Relaxed structures: SnSi7C4Ge4

Hydrostatic pressure was applied to SnSi7C4Ge4. The atoms and the lattice relaxed at each pressure.

SnSi7C4Ge4 (P3m1), unstable to distortion according to a learned potential, relaxed in PBEsol (GPAW):
{"group": "P3m1", "cell": {"a": 3.245, "c": 26.755}, "sites": [["C", "1a", 0, 0, 0.736], ["C", "1a", 0, 0, 0.9662], ["C", "1b", "1/3", "2/3", 0.6432], ["C", "1c", "2/3", "1/3", 0.4121], ["Ge", "1a", 0, 0, 0.2978], ["Ge", "1a", 0, 0, 0.5322], ["Ge", "1b", "1/3", "2/3", 0.0964], ["Ge", "1c", "2/3", "1/3", 0.8571], ["Si", "1a", 0, 0, 0.0383], ["Si", "1a", 0, 0, 0.3893], ["Si", "1a", 0, 0, 0.6223], ["Si", "1a", 0, 0, 0.8071], ["Si", "1b", "1/3", "2/3", 0.7151], ["Si", "1c", "2/3", "1/3", 0.4824], ["Si", "1c", "2/3", "1/3", 0.9469], ["Sn", "1b", "1/3", "2/3", 0.2095]]}

SnSi7C4Ge4 (P3m1), at 5 GPa, relaxed in PBEsol (GPAW) (doubtful: the cells may differ in a second way, such as a distortion that only some of them made, so their differences needn't come from the stated change):
{"group": "P3m1", "cell": {"a": 2.993, "c": 29.714}, "sites": [["C", "1a", 0, 0, 0.7268], ["C", "1a", 0, 0, 0.9817], ["C", "1b", "1/3", "2/3", 0.6415], ["C", "1c", "2/3", "1/3", 0.4014], ["Ge", "1a", 0, 0, 0.2979], ["Ge", "1a", 0, 0, 0.5374], ["Ge", "1b", "1/3", "2/3", 0.1118], ["Ge", "1c", "2/3", "1/3", 0.8756], ["Si", "1a", 0, 0, 0.0445], ["Si", "1a", 0, 0, 0.3809], ["Si", "1a", 0, 0, 0.6203], ["Si", "1a", 0, 0, 0.7909], ["Si", "1b", "1/3", "2/3", 0.7057], ["Si", "1c", "2/3", "1/3", 0.4667], ["Si", "1c", "2/3", "1/3", 0.9591], ["Sn", "1b", "1/3", "2/3", 0.2095]]}

SnSi7C4Ge4 (P3m1), at 10 GPa, relaxed in PBEsol (GPAW) (doubtful: the cells may differ in a second way, such as a distortion that only some of them made, so their differences needn't come from the stated change):
{"group": "P3m1", "cell": {"a": 2.958, "c": 29.269}, "sites": [["C", "1a", 0, 0, 0.7282], ["C", "1a", 0, 0, 0.9813], ["C", "1b", "1/3", "2/3", 0.642], ["C", "1c", "2/3", "1/3", 0.4011], ["Ge", "1a", 0, 0, 0.2969], ["Ge", "1a", 0, 0, 0.5372], ["Ge", "1b", "1/3", "2/3", 0.1125], ["Ge", "1c", "2/3", "1/3", 0.8747], ["Si", "1a", 0, 0, 0.0448], ["Si", "1a", 0, 0, 0.38], ["Si", "1a", 0, 0, 0.6201], ["Si", "1a", 0, 0, 0.7927], ["Si", "1b", "1/3", "2/3", 0.7065], ["Si", "1c", "2/3", "1/3", 0.4666], ["Si", "1c", "2/3", "1/3", 0.9584], ["Sn", "1b", "1/3", "2/3", 0.2089]]}

SnSi7C4Ge4 (P3m1), at 20 GPa, relaxed in PBEsol (GPAW) (doubtful: the cells may differ in a second way, such as a distortion that only some of them made, so their differences needn't come from the stated change):
{"group": "P3m1", "cell": {"a": 2.905, "c": 28.403}, "sites": [["C", "1a", 0, 0, 0.7329], ["C", "1a", 0, 0, 0.9774], ["C", "1b", "1/3", "2/3", 0.6449], ["C", "1c", "2/3", "1/3", 0.401], ["Ge", "1a", 0, 0, 0.2949], ["Ge", "1a", 0, 0, 0.5384], ["Ge", "1b", "1/3", "2/3", 0.1117], ["Ge", "1c", "2/3", "1/3", 0.8704], ["Si", "1a", 0, 0, 0.0425], ["Si", "1a", 0, 0, 0.3788], ["Si", "1a", 0, 0, 0.6219], ["Si", "1a", 0, 0, 0.7983], ["Si", "1b", "1/3", "2/3", 0.7103], ["Si", "1c", "2/3", "1/3", 0.4671], ["Si", "1c", "2/3", "1/3", 0.9544], ["Sn", "1b", "1/3", "2/3", 0.2071]]}
